ScPt2In (P4/mmm)

ScPt2In was modelled from ScPt2Zn (P4/mmm) by replacing Zn by In.

r2SCAN: meta-GGA DFT (our DFT code), gave the structure
HSE06: hybrid DFT (our DFT code), relaxed for itself

Computing times, on virtual CPUs of a shared AMD EPYC server
Method | k-points | One run
r2SCAN (our DFT code) | 11×11×6 | 31 s on 1 CPU
r2SCAN (VASP) | 11×11×6 | not given
MS-PBEl (VASP) | 11×11×6 | not given
r2SCAN+SOC (our DFT code) | 11×11×6 | 42 s on 1 CPU
HSE06 (our DFT code) | 10×10×6 | 33 s on 4 CPUs
One run is the wall time to compute the 4-atom cell from scratch, at fixed geometry with those k-points, plus any analysis of its bands, orbitals and charges, which differs between methods.

The plasma energy is the unscreened one, from the bands' slopes on the Fermi surface, which was sampled on a fine grid of its own, and not on the k-mesh. It is not the plasmon's energy, which is shifted by transitions between bands. Among metals that have been measured, Drude fits to optical data mostly come within 10% of such values for simple and noble metals. They are up to about 40% lower for transition metals and their compounds, and lower still for strongly correlated ones. The mean over directions is a root mean square, and can be far from the value in any one direction: here the values in the basal plane and along c differ by a factor of up to 3.5. Spin-orbit coupling can matter with Pt: in tests on metals with 5d elements, it lowered the plasma energy by 5% typically and 17% at most. The product ρλ of resistivity and mean free path follows from the Fermi surface alone, which was sampled on a fine grid of its own, and not on the k-mesh. It assumes one mean free path λ for all electrons, and gives neither ρ nor λ by itself. The smaller it is, the less resistivity a thin film's or wire's surfaces add. As a guide to real films it is rough: among metals that have been measured, fits to resistivity against thickness match it for some, and are larger for most, at times tenfold. The mean over directions is a harmonic one, and can be far from the value in any one direction: here the values in the basal plane and along c differ more than tenfold. Spin-orbit coupling can matter with Pt: in tests on W and Pt, it raised ρλ by 10 to 25%. HSE06 tends to make a metal's bands too wide and its moments too large, so a GGA is often nearer to measurement.

The crystal is tetragonal (P4/mmm). Its primitive cell in extended XYZ format, in Å:
4
Lattice="3.4556 0 0 0 3.4556 0 0 0 5.9111" pbc="T T T"
Sc 0 0 0
In 0 0 2.956
Pt 1.728 1.728 1.466
Pt 1.728 1.728 4.445

Formation energy (eV/atom): r2SCAN gives −0.987, HSE06 gives −1.073
Volume per atom (Å³): r2SCAN gives 17.65, HSE06 gives 17.61
Drude plasma energy (mean over directions), in eV: r2SCAN gives 5.15
Resistivity times mean free path, ρλ (mean over directions), in 10⁻¹⁶ Ω m²: r2SCAN gives 13.1

It has no band gap in r2SCAN. It has none in HSE06 either.

At 0 K, PBEsol in our DFT code finds an imaginary vibration in a supercell of 128 atoms, which may only come from too few k-points, though HSE06 finds no imaginary vibration at the zone centre.